Magnetic moments of LiNiGe2O6 (C222)

The starting structure is that of LiFeSi2O6 (C222), with Fe replaced by Ni, and Si replaced by Ge.

Method
VASP relaxed the atoms and the lattice in PBE+U, with PBE PAW potentials (Li_sv, O, Ni_pv, Ge_d), a 520 eV cutoff, Gaussian smearing of 0.05 eV, U = 6.2 eV on Ni d and 5×5×2 k-points along the computed cell's own vectors. r2SCAN was run once at that geometry, with no U, from the same starting spins. The spins are collinear and spin–orbit coupling is left out, so no moment has an orbital part. An atom's moment is the part within a sphere round it, so the atoms' moments needn't add up to the cell's. In a test, such moments on V to Ni lay typically 0.2 to 0.4 μB from measured ordered moments. In a test, a search of spin orders like the one below ended with antiparallel spins for three in four known antiferromagnets, and with parallel ones for seven in eight ferromagnets.

Computing times, on virtual CPUs of a shared Intel Xeon server
Method | k-points | Work | Runs | Total CPU time
PBE+U (VASP) | 5×5×2 | 1 cell of 20 atoms, relaxed | 18 | 6.4 h
r2SCAN (VASP) | 5×5×2 | 1 cell of 20 atoms, fixed geometry | 1 | 85 min
A total includes any relaxation, mostly from another method's geometry, and further runs for band edges, spin states, other properties or references, whose cells and meshes can differ.

A machine-learned potential finds that the relaxed structure, once disturbed, distorts and gains about 26 meV per atom or more. The PBE+U formation energy is against the pure elements, each relaxed by the same method but with no U on Ni. It includes the fitted corrections of Wang et al. (2021) that the Materials Project uses: −0.687 eV for each O and −2.541 eV for each Ni. In a test on known compounds, such values lay typically 0.05 eV per atom from measured enthalpies, and over 0.18 in one case of ten. It doesn't show whether the crystal is stable against other compounds.

Structure
The crystal is orthorhombic (C222). Its 20-atom cell in fractional coordinates:
a, b, c = 5.568, 5.572, 11.595 Å; α, β, γ = 90°, 90°, 60.02°
Li 0 0 0
Li 0 0 0.5
O 0.6314 0.2007 0.9231
O 0.1679 0.2007 0.5769
O 0.2158 0.5685 0.75
O 0.7842 0.4315 0.75
O 0.8321 0.7993 0.5769
O 0.3686 0.7993 0.9231
O 0.6314 0.2007 0.4231
O 0.1679 0.2007 0.0769
O 0.2158 0.5685 0.25
O 0.7842 0.4315 0.25
O 0.8321 0.7993 0.0769
O 0.3686 0.7993 0.4231
Ni 0.5 0 0
Ni 0.5 0 0.5
Ge 0 0.5 0.6631
Ge 0.5 0.5 0.8369
Ge 0 0.5 0.1631
Ge 0.5 0.5 0.3369

Spin moments in μB, in the same order of atoms:
PBE+U: 0.00 0.00 0.16 −0.16 0.00 0.00 −0.16 0.16 −0.16 0.16 0.00 0.00 0.16 −0.16 2.14 −2.14 −0.02 0.02 0.02 −0.02
r2SCAN: 0.00 0.00 0.19 −0.19 0.00 0.00 −0.19 0.19 −0.19 0.19 0.00 0.00 0.19 −0.19 1.99 −1.99 −0.02 0.02 0.02 −0.02

Results
Property | Method and value
Net spin moment of the 20-atom cell | PBE+U gives 0.00 μB, r2SCAN gives 0.00 μB
Formation energy | PBE+U gives −1.790 eV/atom
Volume | PBE+U gives 15.58 Å³ per atom

In PBE+U the state given has antiparallel spins that cancel, and a gap at the computed k-points. Its spins started with sizes of 3 μB on Ni. The cell was doubled to hold this order. The crystal was first relaxed from a start with parallel spins, and two other patterns of signs were then tried at that geometry. The lower lay 2 meV per atom of Ni below the first state, so it was relaxed in its turn and is the one given. The first had parallel spins, with a net moment of 6.00 μB for this cell. So small a difference leaves the true order open. The relaxation kept the symmetry of the atoms and their starting spins. Any distortions of under 0.02 Å were then averaged out.